Relaxed structures: MgTe

One point defect at a time was put into MgTe: Te vacancy; H interstitial; O interstitial. The perfect cell has 36 atoms. Its lattice was held, and the atoms relaxed.

A neutral H interstitial in MgTe (P63mc), 36-atom cell, spin-polarized, relaxed in PBEsol (VASP):
{"group": "R3m", "cell": {"a": 13.687, "c": 22.243}, "sites": [["H", "3a", 0, 0, 0.3369], ["Mg", "9b", 0.1104, 0.5552, 0.5036], ["Mg", "9b", 0.1107, 0.2214, 0.5021], ["Mg", "9b", 0.1107, 0.5553, 0.8312], ["Mg", "9b", 0.2095, 0.1048, 0.3343], ["Mg", "9b", 0.2188, 0.1094, 0.6702], ["Mg", "9b", 0.2207, 0.1103, 0.0002], ["Te", "9b", 0.1044, 0.5522, 0.9571], ["Te", "9b", 0.1051, 0.5525, 0.6289], ["Te", "9b", 0.111, 0.5555, 0.2942], ["Te", "9b", 0.2204, 0.1102, 0.4596], ["Te", "9b", 0.2216, 0.4432, 0.7927], ["Te", "9b", 0.222, 0.111, 0.7955]]}

A neutral O interstitial in MgTe (P63mc), 36-atom cell, relaxed in PBEsol (VASP):
37
Lattice="6.8437 -3.9512 7.4142 0 -7.9024 -7.4142 6.8437 3.9512 -7.4142" pbc="T T T"
Te 4.701 -5.311 -12.13
Te 9.131 -5.321 -11.998
Te 6.837 -1.385 -12.004
Te 6.787 -6.7 -8.3
Te 11.221 -6.613 -8.287
Te 4.578 -2.932 -8.281
Te 9.064 -2.67 -8.267
Te 7.048 1.346 -8.281
O 3.013 -7.079 -7.6
Mg 4.352 -5.691 -7.358
Mg 6.765 -1.343 -7.424
Mg 8.972 -5.293 -7.335
Te 2.325 -1.522 -4.716
Te 4.549 -5.354 -4.584
Te 6.862 -1.399 -4.617
Te 6.844 -9.291 -4.549
Te 9.124 -5.346 -4.542
Te 11.411 -1.384 -4.542
Mg 6.823 -6.638 -3.651
Mg 4.61 -2.728 -3.676
Mg 6.887 1.216 -3.676
Mg 2.284 -6.658 -3.643
Mg 11.406 -6.689 -3.647
Mg 9.125 -2.705 -3.641
Te 8.537 -10.268 -1.566
Te 6.713 -6.518 -0.873
Te 4.572 -2.634 -0.886
Te 9.211 -2.755 -0.833
Mg 9.168 -5.464 -0.089
Mg 11.535 -1.363 -0.089
Mg 6.902 -1.422 0.019
Mg 6.547 -9.119 0.059
Mg 4.446 -5.23 0.079
Mg 2.481 -1.03 0.056
Mg 9.258 -2.782 3.197
Mg 6.872 -6.64 3.767
Mg 4.536 -2.697 3.763
